Relaxed structures: CaCuO2

In CaCuO2, one Ca atom in 8 was replaced by Nb, Hf or W. All runs used one cell of 32 atoms, in which the atoms and the lattice relaxed.

Nb substituting for Ca in CaCuO2 (P4/mmm), 1 in 8, relaxed in r2SCAN:
32
Lattice="7.8704 0 0.3332 0 -7.5784 0 -4.2052 -3.7892 -6.506" pbc="T T T"
Nb -3.884 -3.789 -6.313
Ca -0.116 -7.579 -6.197
O 1.965 -3.789 -5.383
O -2.312 -7.579 -5.141
O -2.254 -3.789 -5.03
Cu -2.138 -9.441 -4.899
Cu -2.138 -5.716 -4.899
Cu 1.79 -9.52 -4.742
Cu 1.79 -5.638 -4.742
O 3.74 -9.722 -4.629
O -0.164 -9.485 -4.639
O -0.164 -5.672 -4.639
O 3.74 -5.435 -4.629
O 1.861 -7.579 -4.546
Ca -0.231 -3.789 -3.287
Ca -0.11 -7.579 -3.06
Ca 3.765 -7.579 -3.067
Ca 3.819 -3.789 -2.825
O 1.567 -3.789 -1.89
O 5.595 -7.579 -1.765
Cu 1.867 -5.635 -1.391
O 3.817 -5.571 -1.368
O 3.817 -2.008 -1.368
Cu 1.867 -1.944 -1.391
Cu 5.812 -5.73 -1.344
O 6.01 -3.789 -1.311
Cu 5.812 -1.849 -1.344
O 1.917 -7.579 -1.203
O -0.122 -6.088 -1.146
O -0.122 -1.491 -1.146
Ca 4.008 -7.579 0.049
Ca 7.828 -3.789 0.28

Nb substituting for Ca in CaCuO2 (P4/mmm), 1 in 8, relaxed in PBEsol:
32
Lattice="7.8259 0 0.3364 0 -7.5463 0 -4.185 -3.7731 -6.4835" pbc="T T T"
Nb -3.844 -3.773 -6.282
Ca -0.122 -7.546 -6.165
O 1.94 -3.773 -5.369
O -2.341 -7.546 -5.144
O -2.221 -3.773 -5.003
Cu -2.129 -9.398 -4.892
Cu -2.129 -5.694 -4.892
Cu 1.774 -9.481 -4.73
Cu 1.774 -5.611 -4.73
O 3.713 -9.705 -4.6
O -0.168 -9.427 -4.613
O -0.168 -5.665 -4.613
O 3.713 -5.388 -4.6
O 1.858 -7.546 -4.535
Ca -0.232 -3.773 -3.286
Ca 3.742 -7.546 -3.058
Ca -0.088 -7.546 -3.03
Ca 3.801 -3.773 -2.804
O 1.553 -3.773 -1.886
O 5.564 -7.546 -1.765
Cu 1.853 -5.604 -1.362
O 3.797 -5.55 -1.354
O 3.797 -1.997 -1.354
Cu 1.853 -1.943 -1.362
Cu 5.784 -5.706 -1.332
O 5.971 -3.773 -1.317
Cu 5.784 -1.841 -1.332
O 1.906 -7.546 -1.207
O -0.123 -6.056 -1.143
O -0.123 -1.491 -1.143
Ca 3.989 -7.546 0.043
Ca 7.769 -3.773 0.268

Nb substituting for Ca in CaCuO2 (P4/mmm), 1 in 8, relaxed in r2SCAN+rVV10:
32
Lattice="7.8518 0 0.317 0 -7.5614 0 -4.1843 -3.7807 -6.4469" pbc="T T T"
Nb -3.865 -3.781 -6.265
Ca -0.109 -7.562 -6.155
O 1.977 -3.781 -5.327
O -2.28 -7.562 -5.079
O -2.247 -3.781 -4.977
Cu -2.123 -9.421 -4.85
Cu -2.123 -5.702 -4.85
Cu 1.794 -9.496 -4.704
Cu 1.794 -5.627 -4.704
O 3.744 -9.684 -4.6
O -0.155 -9.472 -4.608
O -0.155 -5.652 -4.608
O 3.744 -5.439 -4.6
O 1.853 -7.562 -4.519
Ca -0.223 -3.781 -3.253
Ca -0.121 -7.562 -3.052
Ca 3.756 -7.562 -3.044
Ca 3.812 -3.781 -2.818
O 1.573 -3.781 -1.866
O 5.586 -7.562 -1.75
Cu 1.866 -5.624 -1.387
O 3.813 -5.563 -1.368
O 3.813 -1.999 -1.368
Cu 1.866 -1.938 -1.387
Cu 5.8 -5.716 -1.342
O 5.994 -3.781 -1.312
Cu 5.8 -1.846 -1.342
O 1.914 -7.562 -1.206
O -0.122 -6.069 -1.151
O -0.122 -1.493 -1.151
Ca 4 -7.562 0.051
Ca 7.814 -3.781 0.274

Nb substituting for Ca in CaCuO2 (P4/mmm), 1 in 8, relaxed in HSE06 (doubtful: this method may have relaxed the cell to another structure than the given one):
32
Lattice="8.4199 0 0.4474 0 -7.2265 0 -4.5874 -3.6132 -6.6409" pbc="T T T"
Ca -0.252 -7.227 -6.309
Nb -4.195 -3.613 -6.349
O -2.528 -7.227 -5.487
O 2.017 -3.613 -5.537
Cu -2.318 -9.003 -4.973
Cu -2.318 -5.451 -4.973
O -2.759 -3.613 -4.911
Cu 1.828 -9.091 -4.786
Cu 1.828 -5.362 -4.786
O -0.068 -9.08 -4.737
O -0.068 -5.374 -4.737
O 3.685 -9.236 -4.632
O 3.685 -5.217 -4.632
O 1.919 -7.227 -4.354
Ca -0.277 -3.613 -3.264
Ca 4.008 -7.227 -3.072
Ca -0.154 -7.227 -3.042
Ca 3.86 -3.613 -2.832
O 1.617 -3.613 -2.005
O 5.975 -7.227 -1.916
Cu 6.147 -5.404 -1.542
Cu 6.147 -1.823 -1.542
Cu 2.01 -5.381 -1.286
O 3.904 -5.31 -1.328
O 3.904 -1.917 -1.328
Cu 2.01 -1.846 -1.286
O 0.12 -5.825 -1.098
O 6.514 -3.613 -1.125
O 0.12 -1.402 -1.098
O 2.162 -7.227 -0.857
Ca 4.409 -7.227 0.073
Ca 8.373 -3.613 0.407

Hf substituting for Ca in CaCuO2 (P4/mmm), 1 in 8, relaxed in r2SCAN:
{"group": "I4/mmm", "cell": {"a": 7.714, "c": 12.463}, "sites": [["Ca", "2b", 0, 0, 0.5], ["Ca", "4c", 0, 0.5, 0], ["Ca", "4d", 0, 0.5, 0.25], ["Ca", "4e", 0, 0, 0.2526], ["Cu", "16m", 0.2497, 0.2497, 0.1218], ["Hf", "2a", 0, 0, 0], ["O", "16n", 0, 0.2321, 0.1108], ["O", "16n", 0, 0.2551, 0.3705]]}

Hf substituting for Ca in CaCuO2 (P4/mmm), 1 in 8, relaxed in PBEsol:
{"group": "I4/mmm", "cell": {"a": 7.681, "c": 12.409}, "sites": [["Ca", "2b", 0, 0, 0.5], ["Ca", "4c", 0, 0.5, 0], ["Ca", "4d", 0, 0.5, 0.25], ["Ca", "4e", 0, 0, 0.2525], ["Cu", "16m", 0.2498, 0.2498, 0.1214], ["Hf", "2a", 0, 0, 0], ["O", "16n", 0, 0.2319, 0.1111], ["O", "16n", 0, 0.2552, 0.3706]]}

Hf substituting for Ca in CaCuO2 (P4/mmm), 1 in 8, relaxed in r2SCAN+rVV10:
{"group": "I4/mmm", "cell": {"a": 7.694, "c": 12.378}, "sites": [["Ca", "2b", 0, 0, 0.5], ["Ca", "4c", 0, 0.5, 0], ["Ca", "4d", 0, 0.5, 0.25], ["Ca", "4e", 0, 0, 0.2527], ["Cu", "16m", 0.2498, 0.2498, 0.122], ["Hf", "2a", 0, 0, 0], ["O", "16n", 0, 0.2324, 0.1112], ["O", "16n", 0, 0.2549, 0.3707]]}

Hf substituting for Ca in CaCuO2 (P4/mmm), 1 in 8, relaxed in HSE06:
{"group": "I4/mmm", "cell": {"a": 7.733, "c": 12.513}, "sites": [["Ca", "2b", 0, 0, 0.5], ["Ca", "4c", 0, 0.5, 0], ["Ca", "4d", 0, 0.5, 0.25], ["Ca", "4e", 0, 0, 0.2528], ["Cu", "16m", 0.2494, 0.2494, 0.1217], ["Hf", "2a", 0, 0, 0], ["O", "16n", 0, 0.2314, 0.11], ["O", "16n", 0, 0.2551, 0.3701]]}

W substituting for Ca in CaCuO2 (P4/mmm), 1 in 8, relaxed in r2SCAN:
{"group": "I4/mmm", "cell": {"a": 7.722, "c": 12.405}, "sites": [["Ca", "2b", 0, 0, 0.5], ["Ca", "4c", 0, 0.5, 0], ["Ca", "4d", 0, 0.5, 0.25], ["Ca", "4e", 0, 0, 0.2515], ["Cu", "16m", 0.2491, 0.2491, 0.1208], ["O", "16n", 0, 0.222, 0.1052], ["O", "16n", 0, 0.2588, 0.3692], ["W", "2a", 0, 0, 0]]}

W substituting for Ca in CaCuO2 (P4/mmm), 1 in 8, relaxed in PBEsol:
{"group": "I4/mmm", "cell": {"a": 7.69, "c": 12.343}, "sites": [["Ca", "2b", 0, 0, 0.5], ["Ca", "4c", 0, 0.5, 0], ["Ca", "4d", 0, 0.5, 0.25], ["Ca", "4e", 0, 0, 0.2511], ["Cu", "16m", 0.2493, 0.2493, 0.1205], ["O", "16n", 0, 0.2216, 0.1052], ["O", "16n", 0, 0.259, 0.3691], ["W", "2a", 0, 0, 0]]}

W substituting for Ca in CaCuO2 (P4/mmm), 1 in 8, relaxed in r2SCAN+rVV10:
{"group": "I4/mmm", "cell": {"a": 7.7, "c": 12.315}, "sites": [["Ca", "2b", 0, 0, 0.5], ["Ca", "4c", 0, 0.5, 0], ["Ca", "4d", 0, 0.5, 0.25], ["Ca", "4e", 0, 0, 0.2516], ["Cu", "16m", 0.2492, 0.2492, 0.1213], ["O", "16n", 0, 0.2227, 0.1058], ["O", "16n", 0, 0.2584, 0.3694], ["W", "2a", 0, 0, 0]]}

W substituting for Ca in CaCuO2 (P4/mmm), 1 in 8, relaxed in HSE06:
{"group": "I4/mmm", "cell": {"a": 7.77, "c": 12.447}, "sites": [["Ca", "2b", 0, 0, 0.5], ["Ca", "4c", 0, 0.5, 0], ["Ca", "4d", 0, 0.5, 0.25], ["Ca", "4e", 0, 0, 0.2525], ["Cu", "16m", 0.2491, 0.2491, 0.1197], ["O", "16n", 0, 0.2167, 0.1017], ["O", "16n", 0, 0.2612, 0.3676], ["W", "2a", 0, 0, 0]]}
